Relaxed structures: IrAsTe

In IrAsTe, every Ir atom was replaced by Co or Rh. Each began in the structure of IrAsTe, and the atoms and the lattice relaxed within its symmetry.

IrAsTe (Pmn21), relaxed in LDA (Quantum ESPRESSO):
{"group": "Pmn2_1", "cell": {"a": 3.913, "b": 5.016, "c": 6.163}, "sites": [["As", "2a", 0, 0.0285, 0.3636], ["Ir", "2a", 0, 0.2288, 0.0004], ["Te", "2a", 0, 0.4561, 0.6198]]}

IrAsTe (Pmn21), relaxed in r2SCAN-L (VASP):
{"group": "Pmn2_1", "cell": {"a": 3.954, "b": 5.103, "c": 6.244}, "sites": [["As", "2a", 0, 0.0315, 0.3652], ["Ir", "2a", 0, 0.2308, 0.9997], ["Te", "2a", 0, 0.4553, 0.619]]}

CoAsTe (Pmn21), relaxed in PBEsol (VASP):
{"group": "Pmn2_1", "cell": {"a": 3.68, "b": 4.922, "c": 5.929}, "sites": [["As", "2a", 0, 0.0249, 0.3558], ["Co", "2a", 0, 0.2316, 0.9996], ["Te", "2a", 0, 0.4625, 0.6285]]}

CoAsTe (Pmn21), relaxed in LDA (Quantum ESPRESSO):
{"group": "Pmn2_1", "cell": {"a": 3.661, "b": 4.907, "c": 5.904}, "sites": [["As", "2a", 0, 0.0243, 0.3556], ["Co", "2a", 0, 0.2294, 0], ["Te", "2a", 0, 0.4615, 0.6282]]}

CoAsTe (Pmn21), relaxed in r2SCAN-L (VASP):
{"group": "Pmn2_1", "cell": {"a": 3.733, "b": 4.993, "c": 6.009}, "sites": [["As", "2a", 0, 0.0279, 0.3589], ["Co", "2a", 0, 0.2318, 0.9992], ["Te", "2a", 0, 0.4595, 0.6256]]}

RhAsTe (Pmn21), relaxed in PBEsol (VASP):
{"group": "Pmn2_1", "cell": {"a": 3.889, "b": 5.03, "c": 6.175}, "sites": [["As", "2a", 0, 0.0303, 0.3626], ["Rh", "2a", 0, 0.2316, 0.9998], ["Te", "2a", 0, 0.4554, 0.6214]]}

RhAsTe (Pmn21), relaxed in LDA (Quantum ESPRESSO):
{"group": "Pmn2_1", "cell": {"a": 3.869, "b": 5.024, "c": 6.156}, "sites": [["As", "2a", 0, 0.0299, 0.3623], ["Rh", "2a", 0, 0.2293, 0.0003], ["Te", "2a", 0, 0.454, 0.6211]]}

RhAsTe (Pmn21), relaxed in r2SCAN-L (VASP):
{"group": "Pmn2_1", "cell": {"a": 3.92, "b": 5.122, "c": 6.254}, "sites": [["As", "2a", 0, 0.0338, 0.3646], ["Rh", "2a", 0, 0.2309, 0.9995], ["Te", "2a", 0, 0.4524, 0.6197]]}

CoAsTe (Pmn21), held on the lattice of IrAsTe, relaxed in r2SCAN (VASP):
{"group": "Pmn2_1", "cell": {"a": 3.941, "b": 5.067, "c": 6.211}, "sites": [["As", "2a", 0, 0.027, 0.3613], ["Co", "2a", 0, 0.2324, 0.9992], ["Te", "2a", 0, 0.4614, 0.6232]]}

CoAsTe (Pmn21), held on the lattice of IrAsTe, relaxed in PBEsol (VASP):
{"group": "Pmn2_1", "cell": {"a": 3.933, "b": 5.024, "c": 6.181}, "sites": [["As", "2a", 0, 0.0228, 0.3572], ["Co", "2a", 0, 0.2325, 0.9997], ["Te", "2a", 0, 0.4665, 0.6268]]}

CoAsTe (Pmn21), held on the lattice of IrAsTe, relaxed in LDA (Quantum ESPRESSO):
{"group": "Pmn2_1", "cell": {"a": 3.913, "b": 5.016, "c": 6.163}, "sites": [["As", "2a", 0, 0.022, 0.3569], ["Co", "2a", 0, 0.2307, 0], ["Te", "2a", 0, 0.4659, 0.6268]]}

CoAsTe (Pmn21), held on the lattice of IrAsTe, relaxed in r2SCAN-L (VASP):
{"group": "Pmn2_1", "cell": {"a": 3.954, "b": 5.103, "c": 6.244}, "sites": [["As", "2a", 0, 0.0274, 0.3612], ["Co", "2a", 0, 0.232, 0.9993], ["Te", "2a", 0, 0.4611, 0.6233]]}
